Relaxed structures: Mg2Hg2SeTe3

The amount of Sb in Mg2Hg2SeTe3 was varied, by putting it in place of one Te atom (site 2 of 2) in cells of 32 and 16 atoms. In each cell the atoms and the lattice relaxed.

Sb substituting for Te (site 2 of 2) in Mg2Hg2SeTe3 (Pmm2), 8.33% Sb, spin-polarized, relaxed in PBE (VASP):
{"group": "Fmm2", "cell": {"a": 18.203, "b": 18.426, "c": 12.868}, "sites": [["Hg", "8c", 0, 0.1159, 0.8899], ["Hg", "8c", 0, 0.1306, 0.3792], ["Hg", "16e", 0.2469, 0.1314, 0.8764], ["Mg", "8d", 0.1252, 0, 0.6297], ["Mg", "8d", 0.1319, 0, 0.1382], ["Mg", "16e", 0.1234, 0.2491, 0.6062], ["Sb", "4a", 0, 0, 0.0218], ["Se", "8b", 0.25, 0.25, 0.006], ["Se", "8c", 0, 0.249, 0.002], ["Te", "4a", 0, 0, 0.502], ["Te", "8d", 0.2498, 0, 0.4998], ["Te", "16e", 0.1221, 0.1294, 0.7438], ["Te", "16e", 0.1259, 0.1313, 0.2453]]}

Sb substituting for Te (site 2 of 2) in Mg2Hg2SeTe3 (Pmm2), 16.7% Sb, spin-polarized, relaxed in PBE (VASP):
16
Lattice="-4.5287 0 -6.4431 4.5287 0 -6.4431 0 -9.2428 0" pbc="T T T"
Te 0.08 -7.041 -11.355
Te 0.08 -2.202 -11.355
Hg 2.264 -6.851 -9.415
Hg 2.264 -2.392 -9.415
Te -2.264 -4.621 -8.127
Se -2.264 0 -8.061
Se 2.264 0 -8.004
Sb 2.264 -4.621 -7.826
Mg -0.007 0 -6.707
Mg -4.391 -4.621 -6.295
Mg -0.137 -4.621 -6.295
Te -0.08 -7.041 -4.912
Te -0.08 -2.202 -4.912
Hg 2.264 -7.044 -3.296
Hg 2.264 -2.199 -3.296
Mg 0.007 0 -0.264
